Computed properties of PbMgSn2SeS3 (Cm)

PbMgSn2SeS3 was derived from PbCdSn2Se4 (C2/m; itself made from PbSnTe2 by substitution) by replacing 75% of the Se by S in an ordered pattern, then replacing Cd by Mg.

We optimised the atoms and lattice with plane-wave PBEsol in VASP, keeping the symmetry. We then ran the hybrid HSE06 (VASP) and r2SCAN (GPAW) on the result. For comparison we relaxed it with the machine-learned potential PET-OMat-S.

Computing times, on virtual CPUs of a shared Intel Xeon server
Method | k-points | One run
PBEsol (VASP) | 6×6×3 | not given
r2SCAN (GPAW) | 6×6×3 | 6.3 min on 4 CPUs
MGGAC (VASP) | 6×6×3 | not given
HSE06 (VASP) | 4×4×2 | not given
PET-OMat-S | n/a | under 1 s on 1 CPU
One run is the wall time to compute the 8-atom cell from scratch, at fixed geometry with those k-points, plus any analysis of its bands, orbitals and charges, which differs between methods.

Spin-orbit coupling is left out of the properties listed below, though the crystal holds Pb. The formation energy's elemental references include the S8 molecule.

The crystal is monoclinic (Cm). Its primitive cell in POSCAR format:
PbMgSn2SeS3
1.0
6.6798 -2.0177 -0.0698
6.6798 2.0177 -0.0698
-1.2857 0 7.0433
S Se Mg Sn Pb
3 1 1 2 1
Direct
0.3807 0.3807 0.1617
0.1161 0.1161 0.4002
0.6163 0.6163 0.8407
0.883 0.883 0.607
0.506 0.506 0.4944
0.7549 0.7549 0.2518
0.2412 0.2412 0.7395
0.0018 0.0018 0.0047

Mg has 4 S at 2.63 to 2.66 and 2 Se at 2.81 Å; Pb has 5 S at 2.91 to 2.95 and 1 Se at 2.99 Å.

Property | Method and value
Band gap (eV) | PBEsol gives 0.29, HSE06 gives 0.78, r2SCAN gives 0.56
Formation energy (eV/atom) | PBEsol gives −0.678, PET-OMat-S gives −0.659
Volume per atom (Å³) | PBEsol gives 23.69, PET-OMat-S gives 25.07
Bulk modulus (GPa) | PET-OMat-S gives 36
Harmonic-mean hole mass (m_e) | r2SCAN gives 0.19

At 0 K, PET-OMat-S finds no imaginary vibration in a supercell of 64 atoms.